Relaxed structures: BeZn2S3

Hydrostatic pressure was applied to BeZn2S3. The atoms and the lattice relaxed at each pressure.

BeZn2S3 (Imm2), at 3 GPa, relaxed in r2SCAN (our DFT code):
{"group": "Imm2", "cell": {"a": 3.631, "b": 10.92, "c": 5.186}, "sites": [["Be", "2a", 0, 0, 0.0017], ["S", "2b", 0, 0.5, 0.2827], ["S", "4d", 0, 0.1563, 0.2315], ["Zn", "4d", 0, 0.3368, 0.0013]]}

BeZn2S3 (Imm2), at 3 GPa, relaxed in PBEsol (VASP):
{"group": "Imm2", "cell": {"a": 3.611, "b": 10.854, "c": 5.155}, "sites": [["Be", "2a", 0, 0, 0.0008], ["S", "2b", 0, 0.5, 0.2838], ["S", "4d", 0, 0.1561, 0.2312], ["Zn", "4d", 0, 0.3368, 0.0015]]}

BeZn2S3 (Imm2), at 3 GPa, relaxed in LDA (our DFT code):
{"group": "Imm2", "cell": {"a": 3.576, "b": 10.746, "c": 5.101}, "sites": [["Be", "2a", 0, 0, 0.0005], ["S", "2b", 0, 0.5, 0.2832], ["S", "4d", 0, 0.1562, 0.2316], ["Zn", "4d", 0, 0.3367, 0.0015]]}

BeZn2S3 (Imm2), at 3 GPa, relaxed in r2SCAN+D3(BJ)-ATM (our DFT code):
{"group": "Imm2", "cell": {"a": 3.618, "b": 10.883, "c": 5.169}, "sites": [["Be", "2a", 0, 0, 0.9986], ["S", "2b", 0, 0.5, 0.7171], ["S", "4d", 0, 0.1563, 0.7686], ["Zn", "4d", 0, 0.3367, 0.9985]]}

BeZn2S3 (Imm2), at 6 GPa, relaxed in r2SCAN (our DFT code):
{"group": "Imm2", "cell": {"a": 3.593, "b": 10.816, "c": 5.138}, "sites": [["Be", "2a", 0, 0, 0.999], ["S", "2b", 0, 0.5, 0.7168], ["S", "4d", 0, 0.1561, 0.7689], ["Zn", "4d", 0, 0.3367, 0.9982]]}

BeZn2S3 (Imm2), at 6 GPa, relaxed in PBEsol (VASP):
{"group": "Imm2", "cell": {"a": 3.573, "b": 10.751, "c": 5.108}, "sites": [["Be", "2a", 0, 0, 0], ["S", "2b", 0, 0.5, 0.2843], ["S", "4d", 0, 0.1559, 0.2308], ["Zn", "4d", 0, 0.3368, 0.002]]}

BeZn2S3 (Imm2), at 6 GPa, relaxed in LDA (our DFT code):
{"group": "Imm2", "cell": {"a": 3.541, "b": 10.65, "c": 5.058}, "sites": [["Be", "2a", 0, 0, 0.9999], ["S", "2b", 0, 0.5, 0.2838], ["S", "4d", 0, 0.156, 0.2312], ["Zn", "4d", 0, 0.3367, 0.0019]]}

BeZn2S3 (Imm2), at 6 GPa, relaxed in r2SCAN+D3(BJ)-ATM (our DFT code):
{"group": "Imm2", "cell": {"a": 3.58, "b": 10.781, "c": 5.123}, "sites": [["Be", "2a", 0, 0, 0.0007], ["S", "2b", 0, 0.5, 0.2834], ["S", "4d", 0, 0.1561, 0.231], ["Zn", "4d", 0, 0.3367, 0.0019]]}

BeZn2S3 (Imm2), at 6 GPa, relaxed in TM (VASP):
{"group": "Imm2", "cell": {"a": 3.563, "b": 10.769, "c": 5.137}, "sites": [["Be", "2a", 0, 0, 0.0009], ["S", "2b", 0, 0.5, 0.286], ["S", "4d", 0, 0.1559, 0.229], ["Zn", "4d", 0, 0.3382, 0.0026]]}

BeZn2S3 (Imm2), at 9 GPa, relaxed in r2SCAN (our DFT code):
{"group": "Imm2", "cell": {"a": 3.559, "b": 10.723, "c": 5.096}, "sites": [["Be", "2a", 0, 0, 0.9997], ["S", "2b", 0, 0.5, 0.7163], ["S", "4d", 0, 0.1559, 0.7692], ["Zn", "4d", 0, 0.3368, 0.9978]]}

BeZn2S3 (Imm2), at 9 GPa, relaxed in PBEsol (VASP):
{"group": "Imm2", "cell": {"a": 3.539, "b": 10.66, "c": 5.067}, "sites": [["Be", "2a", 0, 0, 0.9994], ["S", "2b", 0, 0.5, 0.2848], ["S", "4d", 0, 0.1557, 0.2304], ["Zn", "4d", 0, 0.3368, 0.0025]]}

BeZn2S3 (Imm2), at 9 GPa, relaxed in LDA (our DFT code):
{"group": "Imm2", "cell": {"a": 3.509, "b": 10.563, "c": 5.019}, "sites": [["Be", "2a", 0, 0, 0.9993], ["S", "2b", 0, 0.5, 0.2844], ["S", "4d", 0, 0.1558, 0.2308], ["Zn", "4d", 0, 0.3367, 0.0024]]}

BeZn2S3 (Imm2), at 9 GPa, relaxed in r2SCAN+D3(BJ)-ATM (our DFT code):
{"group": "Imm2", "cell": {"a": 3.547, "b": 10.691, "c": 5.082}, "sites": [["Be", "2a", 0, 0, 0.9999], ["S", "2b", 0, 0.5, 0.7161], ["S", "4d", 0, 0.1559, 0.7694], ["Zn", "4d", 0, 0.3368, 0.9976]]}

BeZn2S3 (Imm2), at 9 GPa, relaxed in TM (VASP):
{"group": "Imm2", "cell": {"a": 3.53, "b": 10.677, "c": 5.096}, "sites": [["Be", "2a", 0, 0, 0.9998], ["S", "2b", 0, 0.5, 0.7138], ["S", "4d", 0, 0.1557, 0.7711], ["Zn", "4d", 0, 0.3378, 0.997]]}
